Crystal record: NaCaTlSi (F-43m)

This crystal was derived from NaCaTlSn (F-43m) by replacing Sn by Si.

r2SCAN: meta-GGA DFT (our DFT code), gave the structure
HSE06: hybrid DFT (VASP), at the r2SCAN geometry
PBEsol: plane-wave DFT (our DFT code), relaxed for itself
RPA@r2SCAN: random-phase approximation (VASP), at the r2SCAN geometry

Computing times, on virtual CPUs of a shared AMD EPYC server
Method | k-points | One run
r2SCAN (our DFT code) | 7×7×7 | 15 s on 1 CPU
r2SCAN (VASP) | 7×7×7 | not given
PBEsol (our DFT code) | 7×7×7 | 10 s on 1 CPU
mBJ (VASP) | 7×7×7 | not given
HSE06 (VASP) | 4×4×4 | not given
HISS (our DFT code) | 4×4×4 | 29 s on 1 CPU
RPA@r2SCAN (VASP) | n/a | not given
One run is the wall time to compute the 4-atom cell from scratch, at fixed geometry with those k-points, plus any analysis of its bands, orbitals and charges, which differs between methods. The RPA's time for a cell covers about twenty starts of its program, on the primitive cell and several k-meshes, which count as one run.

A machine-learned potential finds that this structure, once disturbed, distorts and gains at least 24 meV per atom. Spin-orbit coupling is left out of the properties listed below, though the crystal holds Tl. The RPA's numerical error is about 5 meV per atom in a crystal with a clear gap and 15 in one without, or at times three times that, so it doesn't resolve smaller differences.

Property | Method and value
Band gap (eV) | r2SCAN gives 0.19, HSE06 gives 0.31, PBEsol gives 0.09
Formation energy (eV/atom) | r2SCAN gives −0.169, PBEsol gives −0.147, RPA@r2SCAN gives −0.098
Volume per atom (Å³) | r2SCAN gives 24.68, PBEsol gives 24.00
Bulk modulus (GPa) | PBEsol gives 38
Shear modulus (GPa) | PBEsol gives 23
Debye temperature from elasticity (K) | PBEsol gives 243
Highest TO phonon at Γ (cm⁻¹) | PBEsol gives 185

The machine-learned potential PET-OMat-S disagrees on the Debye temperature from elasticity, giving 162 K.

At 0 K, PBEsol finds no imaginary vibration at the zone centre, though the machine-learned potential PET-OMat-S finds it unstable, with imaginary vibration in a supercell of 32 atoms (down to 48i cm⁻¹).

The crystal is cubic, F-43m (No. 216), with a = 7.337 Å. Its sites are Na 4a (0, 0, 0); Ca 4b (0, 0, 1/2); Si 4d (1/4, 1/4, 3/4); Tl 4c (1/4, 1/4, 1/4).